Relaxed structures: Zr7P4

In Zr7P4, one P atom in 16 (site 4 of 4) was replaced by S, As or Se. All runs used one cell of 44 atoms, in which the atoms and the lattice relaxed.

Zr7P4 (P-1), relaxed in r2SCAN:
{"group": "P-1", "cell": {"a": 3.626, "b": 8.128, "c": 14.822, "alpha": 104.57, "beta": 90.0, "gamma": 102.88}, "sites": [["P", "2i", 0.0628, 0.1258, 0.8525], ["P", "2i", 0.1775, 0.3553, 0.1111], ["P", "2i", 0.3693, 0.7385, 0.3406], ["P", "2i", 0.3743, 0.7486, 0.601], ["Zr", "1a", 0, 0, 0], ["Zr", "1f", 0.5, 0, 0.5], ["Zr", "2i", 0.0042, 0.0088, 0.6669], ["Zr", "2i", 0.1764, 0.3534, 0.542], ["Zr", "2i", 0.1951, 0.3902, 0.3101], ["Zr", "2i", 0.2048, 0.4093, 0.7963], ["Zr", "2i", 0.34, 0.6802, 0.0302], ["Zr", "2i", 0.4317, 0.8631, 0.8335]]}

Zr7P4 (P-1), relaxed in PBEsol:
{"group": "P-1", "cell": {"a": 3.585, "b": 8.046, "c": 14.667, "alpha": 104.51, "beta": 90.0, "gamma": 102.86}, "sites": [["P", "2i", 0.0627, 0.1254, 0.852], ["P", "2i", 0.1771, 0.3544, 0.1106], ["P", "2i", 0.3694, 0.7388, 0.3402], ["P", "2i", 0.3729, 0.7459, 0.5999], ["Zr", "1a", 0, 0, 0], ["Zr", "1f", 0.5, 0, 0.5], ["Zr", "2i", 0.0035, 0.0074, 0.6663], ["Zr", "2i", 0.1766, 0.3537, 0.5427], ["Zr", "2i", 0.1949, 0.3898, 0.3094], ["Zr", "2i", 0.2051, 0.4101, 0.7966], ["Zr", "2i", 0.3398, 0.68, 0.0307], ["Zr", "2i", 0.4319, 0.8637, 0.8332]]}

Zr7P4 (P-1), relaxed in r2SCAN+D3(BJ):
{"group": "P-1", "cell": {"a": 3.607, "b": 8.086, "c": 14.737, "alpha": 104.54, "beta": 90.01, "gamma": 102.88}, "sites": [["P", "2i", 0.0627, 0.1256, 0.8522], ["P", "2i", 0.1776, 0.3554, 0.1108], ["P", "2i", 0.3694, 0.7387, 0.3405], ["P", "2i", 0.374, 0.748, 0.601], ["Zr", "1a", 0, 0, 0], ["Zr", "1f", 0.5, 0, 0.5], ["Zr", "2i", 0.004, 0.0084, 0.6668], ["Zr", "2i", 0.1766, 0.3537, 0.5421], ["Zr", "2i", 0.1951, 0.3903, 0.3098], ["Zr", "2i", 0.2048, 0.4094, 0.7964], ["Zr", "2i", 0.3398, 0.6798, 0.0306], ["Zr", "2i", 0.4316, 0.8631, 0.8333]]}

Zr7P4 (P-1), relaxed in HSE06:
{"group": "P-1", "cell": {"a": 3.596, "b": 8.099, "c": 14.777, "alpha": 104.52, "beta": 90.01, "gamma": 102.82}, "sites": [["P", "2i", 0.0629, 0.1259, 0.8532], ["P", "2i", 0.1769, 0.3539, 0.112], ["P", "2i", 0.3694, 0.7386, 0.3408], ["P", "2i", 0.3751, 0.7503, 0.6015], ["Zr", "1a", 0, 0, 0], ["Zr", "1f", 0.5, 0, 0.5], ["Zr", "2i", 0.0046, 0.0099, 0.6682], ["Zr", "2i", 0.1759, 0.3525, 0.5414], ["Zr", "2i", 0.1956, 0.3914, 0.3108], ["Zr", "2i", 0.2044, 0.4088, 0.7964], ["Zr", "2i", 0.3401, 0.6805, 0.0291], ["Zr", "2i", 0.4315, 0.8627, 0.8329]]}

Zr7P4 (P-1), relaxed in HISS:
{"group": "P-1", "cell": {"a": 3.589, "b": 8.089, "c": 14.765, "alpha": 104.47, "beta": 90.0, "gamma": 102.82}, "sites": [["P", "2i", 0.0629, 0.126, 0.8536], ["P", "2i", 0.1766, 0.3534, 0.1124], ["P", "2i", 0.3693, 0.7387, 0.3409], ["P", "2i", 0.3759, 0.7519, 0.602], ["Zr", "1a", 0, 0, 0], ["Zr", "1f", 0.5, 0, 0.5], ["Zr", "2i", 0.0049, 0.0105, 0.6689], ["Zr", "2i", 0.1757, 0.352, 0.5408], ["Zr", "2i", 0.196, 0.3921, 0.3114], ["Zr", "2i", 0.2044, 0.4087, 0.7964], ["Zr", "2i", 0.3402, 0.6806, 0.0285], ["Zr", "2i", 0.4314, 0.8624, 0.8325]]}

S substituting for P (site 4 of 4) in Zr7P4 (P-1), 1 in 16, relaxed in r2SCAN:
44
Lattice="-0.0002 -7.2414 0.0001 7.9219 -1.8101 0.0067 4.1123 1.8103 14.3214" pbc="T T T"
Zr 0 -7.235 0.002
Zr 7.921 -5.437 0.009
Zr 5.273 -7.242 0.438
Zr 5.271 -3.621 0.447
P 2.39 -7.242 1.593
P 2.391 -3.621 1.59
P 6.364 -5.431 2.124
P 6.365 -1.811 2.123
Zr 8.373 -7.241 2.394
Zr 8.374 -3.621 2.394
Zr 3.901 -5.431 2.921
Zr 3.901 -1.811 2.921
Zr 1.907 -3.619 4.443
Zr 1.908 -0.002 4.449
Zr 6.579 -5.428 4.779
Zr 6.576 -1.811 4.781
P 4.55 -7.241 4.882
P 4.548 -3.62 4.883
P 8.387 -7.238 5.714
P 8.383 -3.623 5.72
Zr 3.381 -5.424 6.554
Zr 3.38 -1.815 6.554
Zr 6.024 -7.239 7.162
Zr 6.009 -3.623 7.174
Zr 8.664 -5.431 7.77
Zr 8.618 -1.812 7.756
P 3.64 -3.621 8.628
S 3.671 0 8.559
P 7.479 -3.625 9.456
P 7.483 0.004 9.45
Zr 5.454 -5.438 9.558
Zr 5.455 -1.805 9.556
Zr 10.13 -7.282 9.868
Zr 10.131 -3.58 9.869
Zr 8.134 -5.43 11.407
Zr 8.134 -1.81 11.408
Zr 3.658 -3.621 11.905
Zr 3.666 0 11.982
P 5.674 -5.427 12.212
P 5.67 -1.814 12.211
P 9.643 -3.624 12.736
P 9.643 0.004 12.737
Zr 6.767 -3.619 13.889
Zr 6.767 0 13.888

S substituting for P (site 4 of 4) in Zr7P4 (P-1), 1 in 16, relaxed in PBEsol:
44
Lattice="-0.0002 -7.1588 0.0001 7.8448 -1.7894 0.0114 4.081 1.7897 14.1735" pbc="T T T"
Zr 0.001 -7.152 0.001
Zr 7.844 -5.376 0.012
Zr 5.22 -7.159 0.44
Zr 5.218 -3.58 0.448
P 2.36 -7.159 1.573
P 2.361 -3.579 1.571
P 6.303 -5.369 2.109
P 6.304 -1.79 2.109
Zr 8.285 -7.158 2.384
Zr 8.285 -3.579 2.38
Zr 3.859 -5.369 2.889
Zr 3.859 -1.79 2.889
Zr 1.893 -3.577 4.39
Zr 1.893 -0.003 4.396
Zr 6.526 -5.366 4.737
Zr 6.524 -1.791 4.74
P 4.514 -7.158 4.826
P 4.51 -3.579 4.831
P 8.324 -7.155 5.671
P 8.319 -3.582 5.679
Zr 3.354 -5.365 6.484
Zr 3.353 -1.792 6.485
Zr 5.968 -7.156 7.09
Zr 5.954 -3.582 7.103
Zr 8.583 -5.368 7.702
Zr 8.539 -1.791 7.687
P 3.595 -3.58 8.531
S 3.622 0 8.463
P 7.406 -3.583 9.367
P 7.413 0.004 9.36
Zr 5.396 -5.382 9.455
Zr 5.396 -1.778 9.451
Zr 10.038 -7.201 9.778
Zr 10.038 -3.537 9.778
Zr 8.068 -5.369 11.296
Zr 8.067 -1.789 11.298
Zr 3.637 -3.58 11.773
Zr 3.648 0 11.85
P 5.627 -5.362 12.081
P 5.624 -1.795 12.079
P 9.565 -3.583 12.61
P 9.567 0.004 12.611
Zr 6.713 -3.578 13.744
Zr 6.712 0 13.741

S substituting for P (site 4 of 4) in Zr7P4 (P-1), 1 in 16, relaxed in r2SCAN+D3(BJ):
44
Lattice="-0.0002 -7.204 0.0001 7.8801 -1.8007 0.0079 4.0929 1.8009 14.2417" pbc="T T T"
Zr 0 -7.198 0.002
Zr 7.879 -5.408 0.01
Zr 5.241 -7.204 0.441
Zr 5.24 -3.603 0.449
P 2.38 -7.204 1.58
P 2.38 -3.602 1.578
P 6.331 -5.403 2.116
P 6.331 -1.802 2.115
Zr 8.328 -7.204 2.386
Zr 8.328 -3.602 2.385
Zr 3.88 -5.403 2.905
Zr 3.88 -1.801 2.905
Zr 1.899 -3.6 4.415
Zr 1.9 -0.002 4.421
Zr 6.547 -5.4 4.756
Zr 6.545 -1.801 4.758
P 4.529 -7.204 4.853
P 4.526 -3.601 4.855
P 8.349 -7.2 5.685
P 8.345 -3.605 5.691
Zr 3.362 -5.396 6.517
Zr 3.36 -1.806 6.517
Zr 5.993 -7.202 7.123
Zr 5.978 -3.604 7.136
Zr 8.622 -5.403 7.73
Zr 8.579 -1.802 7.716
S 3.645 0 8.511
P 3.617 -3.603 8.58
P 7.439 -3.606 9.406
P 7.443 0.003 9.4
Zr 5.424 -5.412 9.503
Zr 5.424 -1.794 9.5
Zr 10.077 -7.244 9.818
Zr 10.079 -3.562 9.819
Zr 8.094 -5.403 11.345
Zr 8.093 -1.801 11.346
Zr 3.642 -3.603 11.836
Zr 3.651 0 11.911
P 5.646 -5.398 12.141
P 5.642 -1.805 12.14
P 9.593 -3.606 12.67
P 9.593 0.004 12.671
Zr 6.738 -3.601 13.808
Zr 6.738 0 13.807

S substituting for P (site 4 of 4) in Zr7P4 (P-1), 1 in 16, relaxed in HSE06:
44
Lattice="-0.0001 -7.1828 0.0001 7.8888 -1.7956 0.0102 4.1015 1.7956 14.2904" pbc="T T T"
Zr 0.001 -7.175 0.002
Zr 7.888 -5.394 0.013
Zr 5.256 -7.183 0.427
Zr 5.254 -3.593 0.435
P 2.37 -7.183 1.6
P 2.37 -3.591 1.598
P 6.341 -5.387 2.112
P 6.341 -1.796 2.111
Zr 8.34 -7.183 2.397
Zr 8.341 -3.591 2.398
Zr 3.89 -5.387 2.915
Zr 3.89 -1.796 2.915
Zr 1.906 -3.59 4.442
Zr 1.907 -0.001 4.448
Zr 6.552 -5.384 4.754
Zr 6.548 -1.796 4.755
P 4.534 -7.183 4.873
P 4.531 -3.591 4.877
P 8.346 -7.179 5.702
P 8.342 -3.594 5.709
Zr 3.374 -5.381 6.546
Zr 3.372 -1.8 6.546
Zr 6.001 -7.181 7.148
Zr 5.987 -3.594 7.161
Zr 8.582 -1.798 7.735
Zr 8.63 -5.387 7.75
S 3.667 0 8.54
P 3.637 -3.592 8.611
P 7.453 -3.595 9.435
P 7.456 0.003 9.428
Zr 5.436 -5.397 9.556
Zr 5.437 -1.788 9.554
Zr 10.09 -7.225 9.842
Zr 10.091 -3.549 9.842
Zr 8.101 -5.387 11.385
Zr 8.1 -1.795 11.387
Zr 3.647 -3.592 11.875
Zr 3.655 0.001 11.955
P 5.654 -5.383 12.197
P 5.649 -1.8 12.196
P 9.618 -3.595 12.702
P 9.619 0.004 12.704
Zr 6.74 -3.59 13.874
Zr 6.739 0 13.873

As substituting for P (site 4 of 4) in Zr7P4 (P-1), 1 in 16, relaxed in r2SCAN:
44
Lattice="-0.0006 -7.2654 0.0003 7.9383 -1.8157 -0.0035 4.1024 1.8162 14.3281" pbc="T T T"
Zr 0.001 -3.63 0.004
Zr 7.938 -1.818 0.002
Zr 5.283 -7.265 0.437
Zr 5.284 -3.633 0.432
P 2.392 -7.266 1.591
P 2.393 -3.633 1.589
P 6.375 -5.449 2.111
P 6.375 -1.815 2.112
Zr 8.387 -7.266 2.38
Zr 8.387 -3.632 2.379
Zr 3.908 -5.451 2.91
Zr 3.909 -1.815 2.91
Zr 1.907 -3.632 4.432
Zr 1.91 -0.001 4.439
Zr 6.593 -5.448 4.765
Zr 6.595 -1.815 4.765
P 4.557 -7.265 4.879
P 4.561 -3.633 4.863
P 8.407 -7.265 5.706
P 8.406 -3.632 5.707
Zr 3.373 -5.427 6.532
Zr 3.375 -1.836 6.53
Zr 6.038 -7.265 7.155
Zr 6.024 -3.632 7.153
Zr 8.658 -5.451 7.758
Zr 8.649 -1.815 7.762
P 3.639 -3.633 8.592
As 3.625 0 8.629
P 7.491 -3.633 9.444
P 7.477 0.001 9.449
Zr 5.467 -5.415 9.568
Zr 5.469 -1.851 9.566
Zr 10.113 -7.221 9.905
Zr 10.117 -3.676 9.905
Zr 8.127 -5.447 11.422
Zr 8.134 -1.817 11.413
Zr 3.648 -0.001 11.942
Zr 3.654 -3.632 11.97
P 5.661 -5.451 12.22
P 5.667 -1.815 12.218
P 9.646 -3.631 12.742
P 9.645 -0.001 12.742
Zr 6.757 -3.633 13.897
Zr 6.756 0.001 13.894

As substituting for P (site 4 of 4) in Zr7P4 (P-1), 1 in 16, relaxed in PBEsol:
44
Lattice="-0.0006 -7.1821 0.0002 7.8608 -1.7948 0.0006 4.0698 1.7955 14.1837" pbc="T T T"
Zr 0.001 -3.588 0.004
Zr 7.86 -1.798 0.006
Zr 5.229 -7.182 0.441
Zr 5.23 -3.591 0.435
P 2.362 -7.182 1.57
P 2.364 -3.591 1.569
P 6.315 -5.386 2.099
P 6.315 -1.795 2.099
Zr 8.3 -7.182 2.366
Zr 8.3 -3.59 2.367
Zr 3.867 -5.388 2.878
Zr 3.867 -1.794 2.878
Zr 1.891 -3.591 4.378
Zr 1.894 0 4.386
Zr 6.54 -5.387 4.727
Zr 6.541 -1.793 4.726
P 4.519 -7.182 4.825
P 4.524 -3.591 4.808
P 8.344 -7.181 5.667
P 8.342 -3.59 5.666
Zr 3.345 -5.364 6.456
Zr 3.346 -1.816 6.455
Zr 5.983 -7.182 7.084
Zr 5.968 -3.591 7.083
Zr 8.577 -5.388 7.692
Zr 8.565 -1.794 7.696
P 3.593 -3.592 8.492
As 3.579 0 8.53
P 7.42 -3.592 9.356
P 7.405 0.002 9.362
Zr 5.409 -5.353 9.467
Zr 5.413 -1.83 9.465
Zr 10.019 -7.136 9.818
Zr 10.024 -3.636 9.819
Zr 8.058 -5.384 11.314
Zr 8.066 -1.796 11.304
Zr 3.632 -3.59 11.845
Zr 3.625 -0.001 11.815
P 5.611 -5.389 12.093
P 5.618 -1.793 12.09
P 9.565 -3.589 12.622
P 9.564 0 12.622
Zr 6.701 -3.591 13.752
Zr 6.701 0.001 13.751

As substituting for P (site 4 of 4) in Zr7P4 (P-1), 1 in 16, relaxed in r2SCAN+D3(BJ):
44
Lattice="-0.0006 -7.2266 0.0003 7.8974 -1.806 -0.0018 4.0843 1.8065 14.2499" pbc="T T T"
Zr 0.001 -3.611 0.004
Zr 7.897 -1.808 0.003
Zr 5.252 -7.226 0.44
Zr 5.253 -3.613 0.436
P 2.382 -7.227 1.578
P 2.384 -3.613 1.577
P 6.343 -5.42 2.104
P 6.343 -1.806 2.105
Zr 8.343 -7.227 2.372
Zr 8.343 -3.612 2.371
Zr 3.888 -5.422 2.895
Zr 3.888 -1.805 2.895
Zr 1.899 -3.613 4.404
Zr 1.902 -0.001 4.411
Zr 6.562 -5.419 4.742
Zr 6.563 -1.805 4.742
P 4.541 -3.613 4.835
P 4.536 -7.226 4.852
P 8.369 -7.226 5.677
P 8.368 -3.613 5.678
Zr 3.354 -5.398 6.495
Zr 3.356 -1.826 6.494
Zr 6.009 -7.226 7.116
Zr 5.994 -3.613 7.115
Zr 8.618 -5.422 7.718
Zr 8.608 -1.805 7.722
P 3.618 -3.614 8.545
As 3.604 0 8.581
P 7.453 -3.614 9.394
P 7.439 0.001 9.4
Zr 5.438 -5.387 9.514
Zr 5.441 -1.841 9.512
Zr 10.063 -7.183 9.856
Zr 10.066 -3.656 9.856
Zr 8.088 -5.418 11.361
Zr 8.096 -1.807 11.352
Zr 3.639 -3.612 11.901
Zr 3.633 -0.001 11.874
P 5.64 -1.805 12.148
P 5.634 -5.422 12.151
P 9.597 -3.611 12.678
P 9.596 0 12.677
Zr 6.729 -3.613 13.817
Zr 6.728 0.001 13.815

As substituting for P (site 4 of 4) in Zr7P4 (P-1), 1 in 16, relaxed in HSE06:
44
Lattice="-0.0003 -7.2052 0.0004 7.909 -1.801 -0.0011 4.0915 1.8007 14.2939" pbc="T T T"
Zr 0.001 -3.599 0.004
Zr 7.909 -1.804 0.004
Zr 5.271 -7.205 0.422
Zr 5.271 -3.603 0.417
P 2.37 -7.206 1.6
P 2.371 -3.603 1.598
P 6.354 -5.403 2.097
P 6.354 -1.801 2.098
Zr 8.358 -7.206 2.383
Zr 8.358 -3.602 2.381
Zr 3.9 -5.405 2.904
Zr 3.9 -1.8 2.904
Zr 1.907 -3.602 4.431
Zr 1.909 -0.001 4.437
Zr 6.567 -5.403 4.738
Zr 6.569 -1.8 4.737
P 4.542 -7.205 4.871
P 4.546 -3.603 4.854
P 8.368 -7.205 5.691
P 8.367 -3.602 5.691
Zr 3.365 -5.383 6.522
Zr 3.367 -1.821 6.52
Zr 6.018 -7.206 7.139
Zr 6.004 -3.602 7.137
Zr 8.625 -5.407 7.735
Zr 8.618 -1.801 7.74
P 3.639 -3.603 8.575
As 3.622 -0.001 8.613
P 7.467 -3.604 9.42
P 7.454 0.001 9.426
Zr 5.452 -5.371 9.563
Zr 5.454 -1.836 9.561
Zr 10.075 -7.16 9.874
Zr 10.078 -3.647 9.874
Zr 8.096 -5.403 11.397
Zr 8.103 -1.802 11.388
Zr 3.643 -3.602 11.938
Zr 3.638 -0.001 11.906
P 5.642 -5.406 12.203
P 5.648 -1.801 12.2
P 9.628 -3.601 12.702
P 9.627 -0.001 12.701
Zr 6.729 -3.603 13.881
Zr 6.728 0 13.878

Se substituting for P (site 4 of 4) in Zr7P4 (P-1), 1 in 16, relaxed in r2SCAN:
44
Lattice="-0.0003 -7.2606 0.0001 7.9374 -1.8148 -0.0005 4.1074 1.8151 14.3285" pbc="T T T"
Zr 0.001 -3.63 0.005
Zr 7.937 -1.815 0.006
Zr 5.284 -7.261 0.441
Zr 5.283 -3.631 0.441
P 2.392 -7.261 1.591
P 2.394 -3.63 1.588
P 6.377 -5.445 2.117
P 6.377 -1.815 2.118
Zr 8.389 -7.261 2.384
Zr 8.389 -3.63 2.385
Zr 3.909 -5.448 2.911
Zr 3.908 -1.814 2.912
Zr 1.907 -3.629 4.433
Zr 1.91 -0.001 4.444
Zr 6.591 -5.446 4.772
Zr 6.591 -1.812 4.772
P 4.556 -7.26 4.878
P 4.561 -3.63 4.861
P 8.404 -7.258 5.707
P 8.398 -3.632 5.709
Zr 3.378 -5.415 6.518
Zr 3.378 -1.843 6.517
Zr 6.045 -7.26 7.155
Zr 6.02 -3.631 7.161
Zr 8.665 -5.447 7.763
Zr 8.63 -1.815 7.759
P 3.642 -3.631 8.603
Se 3.639 0 8.601
P 7.494 -3.635 9.453
P 7.481 0.004 9.454
Zr 5.477 -5.412 9.572
Zr 5.481 -1.851 9.569
Zr 10.117 -7.236 9.9
Zr 10.122 -3.655 9.9
Zr 8.131 -5.443 11.426
Zr 8.14 -1.816 11.416
Zr 3.655 -3.63 11.953
Zr 3.654 -0.001 11.973
P 5.666 -5.444 12.223
P 5.671 -1.816 12.22
P 9.65 -3.632 12.748
P 9.647 0.002 12.747
Zr 6.766 -3.63 13.897
Zr 6.766 0.001 13.894

Se substituting for P (site 4 of 4) in Zr7P4 (P-1), 1 in 16, relaxed in PBEsol:
44
Lattice="-0.0003 -7.1774 0.0002 7.8609 -1.794 0.0047 4.0772 1.7942 14.1841" pbc="T T T"
Zr 0.001 -3.589 0.005
Zr 7.861 -1.794 0.011
Zr 5.231 -7.178 0.444
Zr 5.231 -3.589 0.443
P 2.362 -7.178 1.572
P 2.364 -3.588 1.569
P 6.317 -5.383 2.104
P 6.317 -1.795 2.105
Zr 8.302 -7.178 2.373
Zr 8.302 -3.588 2.374
Zr 3.867 -5.385 2.879
Zr 3.867 -1.793 2.88
Zr 1.893 -3.587 4.381
Zr 1.896 -0.002 4.392
Zr 6.54 -5.383 4.731
Zr 6.54 -1.792 4.732
P 4.521 -7.177 4.824
P 4.526 -3.588 4.808
P 8.342 -7.174 5.665
P 8.336 -3.591 5.669
Zr 3.353 -5.355 6.447
Zr 3.353 -1.821 6.447
Zr 5.99 -7.176 7.084
Zr 5.966 -3.59 7.092
Zr 8.584 -5.384 7.697
Zr 8.549 -1.794 7.693
P 3.599 -3.589 8.507
Se 3.592 0 8.506
P 7.422 -3.593 9.366
P 7.41 0.004 9.367
Zr 5.418 -5.354 9.473
Zr 5.423 -1.825 9.469
Zr 10.024 -7.151 9.813
Zr 10.029 -3.615 9.814
Zr 8.065 -5.382 11.318
Zr 8.075 -1.795 11.308
Zr 3.636 -3.588 11.826
Zr 3.636 -0.001 11.842
P 5.619 -5.382 12.096
P 5.626 -1.795 12.092
P 9.573 -3.59 12.626
P 9.572 0.001 12.625
Zr 6.713 -3.588 13.754
Zr 6.712 0.001 13.751

Se substituting for P (site 4 of 4) in Zr7P4 (P-1), 1 in 16, relaxed in r2SCAN+D3(BJ):
44
Lattice="-0.0003 -7.2229 0.0001 7.8967 -1.8054 0.0014 4.0897 1.8056 14.2502" pbc="T T T"
Zr 0.001 -3.611 0.005
Zr 7.896 -1.806 0.007
Zr 5.253 -7.223 0.444
Zr 5.253 -3.612 0.444
P 2.382 -7.223 1.578
P 2.384 -3.611 1.575
P 6.345 -5.417 2.11
P 6.345 -1.806 2.111
Zr 8.345 -7.223 2.376
Zr 8.345 -3.611 2.377
Zr 3.888 -5.419 2.896
Zr 3.888 -1.804 2.896
Zr 1.899 -3.61 4.405
Zr 1.902 -0.002 4.417
Zr 6.561 -5.416 4.748
Zr 6.561 -1.804 4.749
P 4.541 -3.611 4.834
P 4.537 -7.222 4.85
P 8.367 -7.22 5.677
P 8.361 -3.613 5.681
Zr 3.36 -5.388 6.482
Zr 3.361 -1.833 6.481
Zr 6.015 -7.222 7.117
Zr 5.99 -3.612 7.123
Zr 8.625 -5.419 7.724
Zr 8.591 -1.805 7.72
P 3.621 -3.612 8.556
Se 3.617 0 8.554
P 7.456 -3.616 9.403
P 7.442 0.004 9.405
Zr 5.447 -5.385 9.518
Zr 5.451 -1.84 9.515
Zr 10.066 -7.198 9.851
Zr 10.071 -3.636 9.852
Zr 8.093 -5.415 11.365
Zr 8.102 -1.807 11.355
Zr 3.64 -3.611 11.884
Zr 3.64 -0.001 11.903
P 5.639 -5.416 12.154
P 5.645 -1.806 12.15
P 9.601 -3.613 12.683
P 9.599 0.002 12.683
Zr 6.739 -3.611 13.816
Zr 6.738 0.001 13.813

Se substituting for P (site 4 of 4) in Zr7P4 (P-1), 1 in 16, relaxed in HSE06:
44
Lattice="-0.0001 -7.2036 0.0001 7.9024 -1.8008 0.0027 4.095 1.8007 14.2992" pbc="T T T"
Zr 7.903 -5.402 0.008
Zr 7.902 -1.801 0.01
Zr 5.266 -7.204 0.43
Zr 5.266 -3.603 0.43
P 2.371 -7.204 1.597
P 2.373 -3.602 1.595
P 6.352 -5.403 2.105
P 6.352 -1.801 2.106
Zr 8.354 -7.204 2.385
Zr 8.354 -3.602 2.386
Zr 3.897 -5.405 2.905
Zr 3.897 -1.799 2.906
Zr 1.905 -3.6 4.432
Zr 1.907 -0.001 4.443
Zr 6.563 -5.402 4.747
Zr 6.563 -1.799 4.748
P 4.539 -7.203 4.869
P 4.543 -3.601 4.855
P 8.363 -7.201 5.697
P 8.357 -3.603 5.7
Zr 3.369 -5.375 6.509
Zr 3.369 -1.827 6.509
Zr 6.02 -7.203 7.142
Zr 5.997 -3.603 7.148
Zr 8.627 -5.405 7.746
Zr 8.595 -1.801 7.742
P 3.636 -3.603 8.585
Se 3.631 0 8.583
P 7.465 -3.606 9.432
P 7.452 0.003 9.434
Zr 5.455 -5.372 9.57
Zr 5.459 -1.834 9.567
Zr 10.074 -7.18 9.874
Zr 10.079 -3.626 9.875
Zr 8.096 -5.401 11.404
Zr 8.104 -1.802 11.395
Zr 3.642 -3.601 11.927
Zr 3.642 0 11.945
P 5.644 -5.402 12.21
P 5.649 -1.802 12.207
P 9.623 -3.603 12.715
P 9.62 0.001 12.715
Zr 6.737 -3.601 13.882
Zr 6.736 0.001 13.879

Se substituting for P (site 4 of 4) in Zr7P4 (P-1), 1 in 16, relaxed in HISS:
44
Lattice="0 -7.1891 0 7.8905 -1.7972 0.0065 4.0956 1.7973 14.3015" pbc="T T T"
Zr 7.891 -5.392 0.012
Zr 7.89 -1.797 0.014
Zr 5.261 -7.189 0.424
Zr 5.261 -3.595 0.425
P 2.364 -7.19 1.604
P 2.366 -3.594 1.602
P 6.344 -5.391 2.102
P 6.344 -1.797 2.103
Zr 8.344 -7.19 2.394
Zr 8.344 -3.595 2.395
Zr 3.893 -5.394 2.908
Zr 3.893 -1.796 2.909
Zr 1.907 -3.593 4.439
Zr 1.91 -0.001 4.45
Zr 6.555 -5.391 4.74
Zr 6.555 -1.795 4.741
P 4.536 -7.189 4.873
P 4.54 -3.594 4.858
P 8.345 -7.187 5.696
P 8.34 -3.596 5.7
Zr 3.368 -5.364 6.517
Zr 3.368 -1.824 6.517
Zr 6.015 -7.188 7.145
Zr 5.991 -3.595 7.15
Zr 8.618 -5.393 7.742
Zr 8.585 -1.797 7.738
P 3.642 -3.595 8.589
Se 3.639 0 8.586
P 7.458 -3.599 9.434
P 7.444 0.003 9.435
Zr 5.452 -5.359 9.584
Zr 5.456 -1.833 9.581
Zr 10.061 -7.167 9.872
Zr 10.066 -3.617 9.873
Zr 8.088 -5.389 11.408
Zr 8.096 -1.798 11.398
Zr 3.641 -3.594 11.924
Zr 3.639 0 11.945
P 5.641 -5.392 12.219
P 5.645 -1.798 12.216
P 9.617 -3.596 12.716
P 9.614 0.002 12.716
Zr 6.73 -3.594 13.894
Zr 6.73 0.001 13.892
